Relaxed structures: CdGeP2

In CdGeP2, a fraction x of the Ge atoms was replaced by Pb. Every composition used one cell of 8 atoms with 2 of these sites, and the atoms and the lattice relaxed.

CdGeP2 (I-42d), relaxed in LDA (VASP):
{"group": "I-42d", "cell": {"a": 5.667, "c": 10.793}, "sites": [["Cd", "4a", 0, 0, 0], ["Ge", "4b", 0, 0, 0.5], ["P", "8d", 0.2209, 0.75, 0.625]]}

CdGeP2 (I-42d), relaxed in MS2 (VASP):
{"group": "I-42d", "cell": {"a": 5.763, "c": 10.852}, "sites": [["Cd", "4a", 0, 0, 0], ["Ge", "4b", 0, 0, 0.5], ["P", "8d", 0.2166, 0.75, 0.625]]}

CdGeP2 (I-42d), relaxed in MS-PBEl (VASP):
{"group": "I-42d", "cell": {"a": 5.778, "c": 10.894}, "sites": [["Cd", "4a", 0, 0, 0], ["Ge", "4b", 0, 0, 0.5], ["P", "8d", 0.216, 0.75, 0.625]]}

Cd2PbGeP4 (I-4), relaxed in LDA (VASP):
{"group": "I-4", "cell": {"a": 5.783, "c": 11.345}, "sites": [["Cd", "2a", 0, 0, 0], ["Cd", "2c", 0, 0.5, 0.25], ["Ge", "2b", 0, 0, 0.5], ["P", "8g", 0.2284, 0.2405, 0.384], ["Pb", "2d", 0, 0.5, 0.75]]}

Cd2PbGeP4 (I-4), relaxed in MS2 (VASP):
{"group": "I-4", "cell": {"a": 5.882, "c": 11.464}, "sites": [["Cd", "2a", 0, 0, 0], ["Cd", "2c", 0, 0.5, 0.25], ["Ge", "2b", 0, 0, 0.5], ["P", "8g", 0.2276, 0.2366, 0.3841], ["Pb", "2d", 0, 0.5, 0.75]]}

Cd2PbGeP4 (I-4), relaxed in MS-PBEl (VASP):
{"group": "I-4", "cell": {"a": 5.905, "c": 11.52}, "sites": [["Cd", "2a", 0, 0, 0], ["Cd", "2c", 0, 0.5, 0.25], ["Ge", "2b", 0, 0, 0.5], ["P", "8g", 0.2278, 0.2354, 0.384], ["Pb", "2d", 0, 0.5, 0.75]]}

Cd2PbGeP4 (I-4), relaxed in HSE06 (VASP):
{"group": "I-4", "cell": {"a": 5.878, "c": 11.413}, "sites": [["Cd", "2a", 0, 0, 0], ["Cd", "2c", 0, 0.5, 0.25], ["Ge", "2b", 0, 0, 0.5], ["P", "8g", 0.2291, 0.2339, 0.3836], ["Pb", "2d", 0, 0.5, 0.75]]}

CdPbP2 (I-42d), relaxed in MS-PBEl (VASP):
{"group": "I-42d", "cell": {"a": 6.05, "c": 12.032}, "sites": [["Cd", "4a", 0, 0, 0], ["P", "8d", 0.2443, 0.75, 0.125], ["Pb", "4b", 0, 0, 0.5]]}
